Relaxed structures from a DFT study of Li on Zr's site in ZrO2 (Pca21)

They can include metastable forms and reference structures, such as a clean host or a free molecule. Learned potentials proposed many of the starting structures, and made any amorphous part.

A periodic cell (LiO64Zr31, charge -3), relaxed in DD-RSH-CAM:
96
Lattice="10.5722 0 0 5.2861 -10.1442 0 5.2861 0 -10.1948" pbc="T T T"
Zr 15.997 -8.956 -10.19
Zr 13.354 -6.285 -10.192
Zr 18.715 -6.301 -10.183
Zr 10.713 -3.855 -10.18
Zr 16.033 -3.899 -10.161
Zr 13.395 -1.171 -10.174
Li 10.669 -8.731 -9.931
O 14.647 -9.992 -8.933
O 19.859 -10.014 -8.888
O 12.037 -5.224 -8.911
O 17.316 -5.242 -8.895
O 9.393 -4.912 -8.911
O 14.685 -4.918 -8.893
O 11.981 -0.181 -8.939
O 6.766 -0.237 -8.829
O 16.589 -7.941 -8.404
O 8.648 -7.274 -8.362
O 13.958 -7.31 -8.429
O 6.011 -2.858 -8.396
O 11.306 -2.854 -8.395
O 13.958 -2.258 -8.401
O 8.67 -2.249 -8.398
O 11.34 -7.89 -8.191
Zr 18.361 -8.989 -7.685
Zr 10.382 -1.191 -7.662
Zr 5.124 -1.129 -7.69
Zr 12.993 -8.956 -7.649
Zr 10.412 -6.273 -7.611
Zr 15.703 -6.276 -7.64
Zr 7.759 -3.883 -7.632
Zr 13.06 -3.888 -7.629
O 9.124 -9.972 -6.355
O 14.403 -10.003 -6.384
O 6.446 -5.228 -6.354
O 14.39 -4.924 -6.355
O 11.771 -0.172 -6.407
O 11.753 -5.225 -6.343
O 9.09 -4.912 -6.342
O 6.458 -0.157 -6.332
O 7.22 -7.926 -5.878
O 15.139 -7.298 -5.873
O 7.208 -2.849 -5.852
O 4.562 -2.225 -5.854
O 9.859 -2.225 -5.867
O 12.527 -7.955 -5.753
O 9.865 -7.275 -5.8
O 12.497 -2.854 -5.842
Zr 16.044 -8.968 -5.123
Zr 10.745 -8.946 -5.065
Zr 8.091 -6.283 -5.063
Zr 13.403 -6.274 -5.055
Zr 5.448 -3.877 -5.068
Zr 10.737 -3.87 -5.061
Zr 8.105 -1.192 -5.085
Zr 13.401 -1.19 -5.089
O 12.035 -0.132 -3.876
O 9.41 -10.016 -3.819
O 14.702 -9.984 -3.849
O 6.807 -5.185 -3.821
O 12.055 -5.227 -3.805
O 9.427 -4.926 -3.803
O 14.705 -4.939 -3.799
O 6.766 -0.166 -3.802
O 6.017 -7.902 -3.371
O 8.668 -2.256 -3.357
O 11.291 -7.935 -3.276
O 8.673 -7.304 -3.314
O 13.938 -7.305 -3.293
O 6.009 -2.833 -3.305
O 11.304 -2.849 -3.293
O 3.368 -2.231 -3.308
Zr 13.064 -8.974 -2.519
Zr 7.706 -8.949 -2.482
Zr 10.405 -6.277 -2.527
Zr 7.773 -3.863 -2.526
Zr 13.05 -3.877 -2.512
Zr 5.122 -1.181 -2.523
Zr 10.431 -1.152 -2.487
Zr 5.114 -6.335 -2.435
O 1.325 -0.306 -1.357
O 8.99 -0.013 -1.394
O 9.128 -9.941 -1.261
O 6.443 -5.178 -1.263
O 11.752 -5.244 -1.266
O 3.814 -4.863 -1.25
O 9.093 -4.925 -1.267
O 6.421 -0.141 -1.269
O 7.223 -7.814 -0.87
O 4.491 -7.225 -0.773
O 7.183 -2.831 -0.764
O 9.852 -2.266 -0.753
O 4.539 -2.198 -0.759
O 12.482 -7.953 -0.738
O 9.869 -7.271 -0.742
O 1.924 -2.897 -0.716
Zr 2.737 -1.141 -0.002

A periodic cell (LiO64Zr31, charge +3), relaxed in HSE06:
96
Lattice="10.5722 0 0 5.2861 -10.1442 0 5.2861 0 -10.1948" pbc="T T T"
Zr 10.736 -3.924 -10.19
Zr 16.041 -3.813 -10.191
Zr 13.354 -1.207 -10.153
Zr 13.474 -6.058 -10.121
Zr 18.525 -6.207 -10.048
O 11.474 -8.44 -9.19
O 12.203 -9.584 -8.984
O 19.893 -10.061 -8.852
O 14.752 -9.946 -8.886
O 14.628 -4.851 -8.884
O 9.273 -4.779 -8.865
O 12.014 -0.136 -8.927
O 11.919 -5.321 -8.838
O 17.259 -5.151 -8.84
O 16.699 -7.8 -8.508
O 8.844 -7.301 -8.469
O 13.923 -7.242 -8.47
O 11.266 -2.892 -8.431
O 6.04 -2.7 -8.444
O 8.581 -2.058 -8.372
O 13.881 -2.263 -8.327
Zr 18.395 -8.967 -7.688
Zr 10.457 -1.206 -7.657
Zr 15.696 -6.241 -7.611
Zr 12.986 -3.891 -7.558
Zr 7.731 -3.744 -7.613
Zr 5.012 -1.186 -7.584
Zr 10.254 -6.051 -7.508
Zr 13.4 -8.823 -7.351
O 6.552 -0.095 -6.479
O 11.824 -0.175 -6.394
O 14.53 -10.062 -6.291
O 9.135 -9.953 -6.315
O 6.4 -5.236 -6.316
O 11.682 -5.183 -6.261
O 14.355 -4.964 -6.316
O 9.024 -4.921 -6.337
O 14.967 -7.493 -6.052
O 17.726 -7.907 -5.921
O 12.366 -7.806 -5.929
O 9.785 -7.3 -5.884
O 9.828 -2.286 -5.905
O 12.463 -2.859 -5.811
O 7.16 -2.846 -5.821
O 4.534 -2.219 -5.838
Zr 10.736 -8.967 -5.126
Zr 16.074 -8.997 -5.094
Zr 5.425 -3.879 -5.059
Zr 8.13 -1.242 -5.058
Zr 13.377 -1.223 -5.095
Zr 8.05 -6.326 -5.032
Zr 13.332 -6.231 -5.001
Zr 10.707 -3.82 -4.95
O 6.721 -0.19 -3.866
O 12.014 -0.204 -3.867
O 9.367 -9.994 -3.809
O 14.682 -9.977 -3.805
O 6.72 -5.24 -3.792
O 9.375 -4.971 -3.788
O 14.667 -4.9 -3.782
O 12.043 -5.239 -3.731
O 6.132 -7.926 -3.362
O 8.724 -2.279 -3.353
O 11.329 -7.919 -3.348
O 8.657 -7.338 -3.258
O 14.052 -7.325 -3.318
O 6.036 -2.872 -3.275
O 3.379 -2.228 -3.282
O 11.328 -2.869 -3.202
Zr 7.819 -9.12 -2.642
Zr 13.066 -8.995 -2.573
Zr 5.22 -6.257 -2.617
Zr 10.412 -6.292 -2.519
Zr 7.79 -3.88 -2.534
Zr 13.082 -3.892 -2.47
Zr 5.151 -1.206 -2.548
Zr 10.433 -1.136 -2.455
O 14.279 -10.11 -1.343
O 9.162 -9.93 -1.256
O 1.349 -0.223 -1.309
O 6.444 -0.153 -1.276
O 6.576 -5.306 -1.248
O 11.756 -5.259 -1.195
O 3.888 -5.141 -1.208
O 9.192 -4.819 -1.246
O 12.593 -7.895 -0.787
O 5.254 -7.532 -0.782
O 9.691 -7.299 -0.758
O 4.516 -2.25 -0.767
O 1.976 -2.905 -0.69
O 7.184 -2.899 -0.739
O 9.856 -2.183 -0.711
O 6.531 -7.77 -0.26
Li 15.408 -9.304 -0.159
Zr 10.758 -8.941 0.001
Zr 2.853 -1.156 -0.046

A periodic cell (LiO64Zr31, charge +3), relaxed in DD-RSH-CAM:
96
Lattice="10.5722 0 0 5.2861 -10.1442 0 5.2861 0 -10.1948" pbc="T T T"
Zr 10.764 -3.904 -10.181
Zr 16.046 -3.801 -10.183
Zr 13.343 -1.182 -10.179
Zr 18.501 -6.202 -10.06
Zr 13.523 -6.027 -10.1
O 11.547 -7.525 -9.924
O 19.843 -10.05 -8.879
O 14.678 -9.94 -8.945
O 11.99 -5.219 -8.851
O 17.274 -5.165 -8.863
O 14.67 -4.889 -8.894
O 9.325 -4.822 -8.898
O 6.79 -0.259 -8.865
O 11.974 -0.133 -8.941
O 11.276 -7.939 -8.676
O 16.625 -7.839 -8.488
O 8.694 -7.252 -8.435
O 13.91 -7.287 -8.45
O 5.996 -2.816 -8.384
O 11.267 -2.84 -8.446
O 13.897 -2.268 -8.399
O 8.611 -2.116 -8.405
Zr 18.369 -8.965 -7.685
Zr 10.423 -1.179 -7.665
Zr 13.196 -8.953 -7.561
Zr 15.701 -6.264 -7.573
Zr 13.003 -3.853 -7.562
Zr 7.734 -3.777 -7.613
Zr 5.011 -1.184 -7.643
Zr 10.298 -6.093 -7.545
O 6.486 -0.109 -6.454
O 14.444 -9.979 -6.361
O 9.055 -4.922 -6.36
O 11.768 -0.141 -6.397
O 9.114 -9.97 -6.349
O 6.424 -5.205 -6.343
O 11.683 -5.178 -6.29
O 14.344 -4.949 -6.346
O 12.449 -7.864 -5.965
O 7.178 -7.908 -5.885
O 9.824 -7.311 -5.925
O 15.097 -7.334 -5.879
O 4.524 -2.231 -5.876
O 9.836 -2.234 -5.899
O 7.187 -2.831 -5.833
O 12.452 -2.834 -5.838
Zr 10.751 -8.952 -5.13
Zr 16.05 -8.959 -5.09
Zr 8.084 -6.307 -5.075
Zr 5.442 -3.852 -5.093
Zr 8.136 -1.211 -5.071
Zr 13.388 -1.215 -5.11
Zr 13.355 -6.261 -5.046
Zr 10.722 -3.812 -4.987
O 6.753 -0.167 -3.862
O 12.045 -0.184 -3.859
O 9.399 -10.009 -3.843
O 14.71 -9.993 -3.834
O 6.744 -5.242 -3.813
O 12.066 -5.224 -3.762
O 9.4 -4.961 -3.804
O 14.696 -4.898 -3.814
O 11.348 -7.894 -3.376
O 8.739 -2.262 -3.35
O 6.116 -7.938 -3.255
O 8.692 -7.345 -3.332
O 14.053 -7.316 -3.286
O 6.06 -2.866 -3.312
O 3.398 -2.235 -3.31
O 11.349 -2.847 -3.238
Zr 7.863 -9.097 -2.679
Zr 5.227 -6.215 -2.663
Zr 13.071 -8.977 -2.569
Zr 7.807 -3.865 -2.555
Zr 5.168 -1.215 -2.564
Zr 10.425 -6.278 -2.542
Zr 13.088 -3.897 -2.505
Zr 10.448 -1.132 -2.477
O 14.313 -10.078 -1.353
O 9.181 -9.97 -1.305
O 9.205 -4.808 -1.254
O 6.458 -0.151 -1.287
O 1.35 -0.099 -1.258
O 6.581 -5.35 -1.245
O 3.906 -5.198 -1.233
O 11.748 -5.244 -1.22
O 12.532 -7.887 -0.793
O 9.64 -7.324 -0.8
O 7.209 -2.898 -0.776
O 4.554 -2.289 -0.813
O 1.967 -2.898 -0.734
O 9.894 -2.142 -0.712
O 5.272 -7.617 -0.518
Li 15.6 -9.557 -0.117
Zr 2.865 -1.191 -0.078
Zr 10.749 -8.943 -0.014
